Crystal record: Ba2SrNBi (P4/mmm)

The starting structure is a calculated one from the Alexandria database (agm001643009).

Structure relaxed by r2SCAN in our DFT code. Relaxed separately: the hybrid HSE06 (VASP), PBEsol (our DFT code) and the hybrid HISS+SOC (our DFT code).

Computing times, on virtual CPUs of a shared Intel Xeon server
Method | k-points | One run
r2SCAN (our DFT code) | 5×5×5 | 49 s on 1 CPU
r2SCAN (VASP) | 5×5×5 | not given
PBEsol (our DFT code) | 5×5×5 | 30 s on 1 CPU
r2SCAN+SOC (VASP) | 5×5×5 | not given
HISS+SOC (our DFT code) | 3×3×3 | 2.9 min on 2 CPUs
HSE06 (VASP) | 3×3×3 | not given
One run is the wall time to compute the 5-atom cell from scratch, at fixed geometry with those k-points, plus any analysis of its bands, orbitals and charges, which differs between methods. Semilocal runs correct the energies, forces and stresses of HISS+SOC (our DFT code) and HSE06 (VASP) for a coarse k-mesh, and a single run's time leaves them out.

HISS is a doubly range-separated hybrid on PBE, with exact exchange only at middle range. The HSE06 k-mesh is coarse, which can put its gap about 0.1 eV off.

data_Ba2SrNBi
_symmetry_space_group_name_H-M 'P4/mmm'
_symmetry_Int_Tables_number 123
_cell_length_a 5.534
_cell_length_b 5.534
_cell_length_c 5.283
_cell_angle_alpha 90
_cell_angle_beta 90
_cell_angle_gamma 90
loop_
_atom_site_label
_atom_site_fract_x
_atom_site_fract_y
_atom_site_fract_z
N1 0 0 0.5
Sr1 0 0 0
Ba1 0 0.5 0.5
Bi1 0.5 0.5 0

At 0 K, r2SCAN finds it unstable, with imaginary vibration at the zone centre (down to 37i cm⁻¹), though optPBE-vdW in the program VASP finds no imaginary vibration at the zone centre.

Property | Method and value
Band gap (eV) | r2SCAN gives 0.00, HSE06 gives 0.28, PBEsol gives 0.00, HISS+SOC gives 0.18
Formation energy (eV/atom) | r2SCAN gives −0.992, HSE06 gives −0.881, PBEsol gives −0.862
Volume per atom (Å³) | r2SCAN gives 32.35, HSE06 gives 32.26, PBEsol gives 31.16, HISS+SOC gives 32.04
Bulk modulus (GPa) | PBEsol gives 42
Shear modulus (GPa) | PBEsol gives 30
Debye temperature from elasticity (K) | PBEsol gives 228
Highest TO phonon at Γ (cm⁻¹) | r2SCAN gives 137, PBEsol gives 135

It has no band gap in r2SCAN.